Relaxed structures: MgLa2Co2

In MgLa2Co2, one Co atom in 12 was replaced by Al, Fe or Rh. All runs used one cell of 30 atoms, in which the atoms and the lattice relaxed.

MgLa2Co2 (P4/mbm), relaxed in PBEsol:
{"group": "P4/mbm", "cell": {"a": 7.285, "c": 3.986}, "sites": [["Co", "4h", 0.1093, 0.3907, 0.5], ["La", "4g", 0.1805, 0.6805, 0], ["Mg", "2b", 0, 0, 0.5]]}

MgLa2Co2 (P4/mbm), relaxed in HSE06:
{"group": "P4/mbm", "cell": {"a": 7.53, "c": 3.971}, "sites": [["Co", "4h", 0.1018, 0.3982, 0.5], ["La", "4g", 0.1852, 0.6852, 0], ["Mg", "2b", 0, 0, 0.5]]}

Al substituting for Co in MgLa2Co2 (P4/mbm), 1 in 12, spin-polarized, relaxed in r2SCAN (doubtful):
{"group": "Amm2", "cell": {"a": 11.905, "b": 10.987, "c": 11.156}, "sites": [["Al", "2a", 0, 0, 0.88], ["Co", "2a", 0, 0, 0.0937], ["Co", "4c", 0.3286, 0, 0.9015], ["Co", "4c", 0.3387, 0, 0.1015], ["Co", "4d", 0, 0.1007, 0.4902], ["Co", "8f", 0.3362, 0.101, 0.4918], ["La", "2b", 0.5, 0, 0.3189], ["La", "2b", 0.5, 0, 0.6758], ["La", "4c", 0.1659, 0, 0.3169], ["La", "4c", 0.1735, 0, 0.6636], ["La", "4e", 0.5, 0.1778, 0.0069], ["La", "8f", 0.1684, 0.1787, 0.0117], ["Mg", "4d", 0, 0.2454, 0.7569], ["Mg", "8f", 0.3331, 0.2469, 0.7605]]}

Al substituting for Co in MgLa2Co2 (P4/mbm), 1 in 12, spin-polarized, relaxed in PBEsol:
{"group": "Amm2", "cell": {"a": 11.981, "b": 10.376, "c": 10.489}, "sites": [["Al", "2a", 0, 0, 0.8859], ["Co", "2a", 0, 0, 0.1122], ["Co", "4c", 0.3275, 0, 0.8952], ["Co", "4c", 0.3347, 0, 0.1101], ["Co", "4d", 0, 0.1082, 0.4962], ["Co", "8f", 0.336, 0.1095, 0.496], ["La", "2b", 0.5, 0, 0.3192], ["La", "2b", 0.5, 0, 0.6823], ["La", "4c", 0.1679, 0, 0.3164], ["La", "4c", 0.1767, 0, 0.6654], ["La", "4e", 0.5, 0.1804, 0.0041], ["La", "8f", 0.1742, 0.1852, 0.0061], ["Mg", "4d", 0, 0.2493, 0.2482], ["Mg", "8f", 0.3362, 0.2487, 0.7551]]}

Rh substituting for Co in MgLa2Co2 (P4/mbm), 1 in 12, spin-polarized, relaxed in r2SCAN:
{"group": "Amm2", "cell": {"a": 11.972, "b": 10.923, "c": 10.988}, "sites": [["Co", "2a", 0, 0, 0.1127], ["Co", "4c", 0.3244, 0, 0.1025], ["Co", "4c", 0.3489, 0, 0.8993], ["Co", "4d", 0, 0.1011, 0.5056], ["Co", "8f", 0.3323, 0.1013, 0.5003], ["La", "2b", 0.5, 0, 0.3201], ["La", "2b", 0.5, 0, 0.6763], ["La", "4c", 0.1653, 0, 0.324], ["La", "4c", 0.1682, 0, 0.6831], ["La", "4e", 0.5, 0.1811, 0.9986], ["La", "8f", 0.1678, 0.1772, 0.9983], ["Mg", "4d", 0, 0.2485, 0.7486], ["Mg", "8f", 0.3335, 0.2482, 0.2484], ["Rh", "2a", 0, 0, 0.8797]]}

Rh substituting for Co in MgLa2Co2 (P4/mbm), 1 in 12, spin-polarized, relaxed in PBEsol (doubtful):
{"group": "Amm2", "cell": {"a": 11.974, "b": 10.312, "c": 10.408}, "sites": [["Co", "2a", 0, 0, 0.126], ["Co", "4c", 0.3324, 0, 0.1078], ["Co", "4c", 0.3347, 0, 0.8911], ["Co", "4d", 0, 0.1093, 0.502], ["Co", "8f", 0.3341, 0.1086, 0.4986], ["La", "2b", 0.5, 0, 0.3189], ["La", "2b", 0.5, 0, 0.6799], ["La", "4c", 0.1645, 0, 0.3197], ["La", "4c", 0.1686, 0, 0.677], ["La", "4e", 0.5, 0.1806, 0], ["La", "8f", 0.167, 0.1789, 0.001], ["Mg", "4d", 0, 0.25, 0.7498], ["Mg", "8f", 0.3333, 0.2497, 0.2505], ["Rh", "2a", 0, 0, 0.88]]}

Rh substituting for Co in MgLa2Co2 (P4/mbm), 1 in 12, spin-polarized, relaxed in HSE06:
{"group": "Amm2", "cell": {"a": 11.735, "b": 11.415, "c": 11.391}, "sites": [["Co", "2a", 0, 0, 0.1061], ["Co", "4c", 0.3284, 0, 0.1062], ["Co", "4c", 0.3493, 0, 0.8947], ["Co", "4d", 0, 0.0981, 0.5033], ["Co", "8f", 0.3229, 0.0989, 0.5013], ["La", "2b", 0.5, 0, 0.3187], ["La", "2b", 0.5, 0, 0.6802], ["La", "4c", 0.1637, 0, 0.3194], ["La", "4c", 0.1643, 0, 0.6903], ["La", "4e", 0.5, 0.1825, 0.9989], ["La", "8f", 0.1673, 0.1766, 0.9973], ["Mg", "4d", 0, 0.2479, 0.7514], ["Mg", "8f", 0.3332, 0.2483, 0.249], ["Rh", "2a", 0, 0, 0.8766]]}
